Monoclinic Ga2Al2SbAs3 from first principles

This crystal was built from GaAlSb2 (R3m; itself made from AlSb by substitution) by replacing 75% of the Sb by As in an ordered pattern.

The geometry is from PBE (our DFT code, 420 eV cutoff) under symmetry constraints. Single-point runs followed with the hybrid HSE06 (VASP). Values from the machine-learned potential PET-OMAD-S follow a separate relaxation.

Computing times, on virtual CPUs of a shared Intel Xeon (Granite Rapids) server
Method | k-points | One run
PBE (our DFT code) | 6×3×3 | 58 s on 1 CPU
r2SCAN (VASP) | 6×3×3 | not given
HSE06 (VASP) | 3×2×2 | not given
PET-OMAD-S | n/a | under 1 s on 1 CPU
One run is the wall time to compute the 8-atom cell from scratch, at fixed geometry with those k-points, plus any analysis of its bands, orbitals and charges, which differs between methods.

The crystal is monoclinic, Pm (No. 6), with a = 7.166 Å, b = 4.142 Å, c = 7.172 Å, β = 109.3°. Its sites are Al 1a (0.006, 0, 0.016), 1b (0.499, 1/2, 0.000); Ga 1b (0.009, 1/2, 0.489), 1a (0.488, 0, 0.495); As 1b (0.873, 1/2, 0.123), 1a (0.375, 0, 0.124), 1b (0.375, 1/2, 0.625); Sb 1a (0.876, 0, 0.627).

At 0 K, PBE finds no imaginary vibration at the zone centre. Its PBE energy of mixing from GaAlSb2 and GaAlAs2 in the R3m structure is +20 meV/atom.

Band gap (eV): PBE gives 0.23, HSE06 gives 1.04
Formation energy (eV/atom): PBE gives −0.331, PET-OMAD-S gives −0.293
Volume per atom (Å³): PBE gives 25.11, PET-OMAD-S gives 24.21
Bulk modulus (GPa): PBE gives 59, PET-OMAD-S gives 61

The PBE gap is so narrow that the bands may be crossed or inverted.